Computed properties of Ca2In2O5 (I4/mmm)

This crystal was modelled from Ba2In2O5 (Ima2) by replacing Ba by Ca, then relaxing it anew from a structure of space group I4/mmm.

The DFT code relaxed the cell in PBEsol, with the DFT code's soft PAW datasets, plane waves to 420 eV, Gaussian smearing of 0.02 eV. A copy was also relaxed with the machine-learned potential SevenNet-l3i5 and r2SCAN.

Computing times, on virtual CPUs of a shared Intel Xeon (Granite Rapids) server
Method | k-points | One run
PBEsol | 6×6×6 | 12 s on 1 CPU
r2SCAN | 6×6×6 | 17 s on 1 CPU
SevenNet-l3i5 | n/a | under 1 s on 1 CPU
One run is the wall time to compute the 9-atom cell from scratch, at fixed geometry with those k-points, plus any analysis of its bands, orbitals and charges, which differs between methods.

A machine-learned potential finds that this structure, once disturbed, distorts and gains at least 409 meV per atom. A review of the runs doubts the bulk modulus from PBEsol and r2SCAN, as the k-mesh, or the interpolation on it, may be too coarse.

data_Ca2In2O5
_symmetry_space_group_name_H-M 'I4/mmm'
_symmetry_Int_Tables_number 139
_cell_length_a 5.88
_cell_length_b 5.88
_cell_length_c 7.715
_cell_angle_alpha 90
_cell_angle_beta 90
_cell_angle_gamma 90
loop_
_atom_site_label
_atom_site_fract_x
_atom_site_fract_y
_atom_site_fract_z
O1 0.25 0.25 0.25
O2 0 0 0.5
In1 0 0 0.2479
Ca1 0 0.5 0

In has 5 O at 1.94 to 2.08 Å.

Property | Method and value
Formation energy (eV/atom) | PBEsol gives −1.749, SevenNet-l3i5 gives −1.693, r2SCAN gives −1.929
Volume per atom (Å³) | PBEsol gives 14.82, SevenNet-l3i5 gives 15.70, r2SCAN gives 15.06
Bulk modulus (GPa) | PBEsol gives 76, SevenNet-l3i5 gives 79, r2SCAN gives 87
Highest TO phonon at Γ (cm⁻¹) | PBEsol gives 910, SevenNet-l3i5 gives 858, r2SCAN gives 946

It has no band gap in PBEsol. The hybrid HSE06 in a DFT program has no result, as its electronic state failed the program's own checks.

At 0 K, PBEsol finds it unstable, with imaginary vibration at the zone centre (down to 288i cm⁻¹). In PBEsol another structure, of space group Ima2, lies 440 meV/atom lower.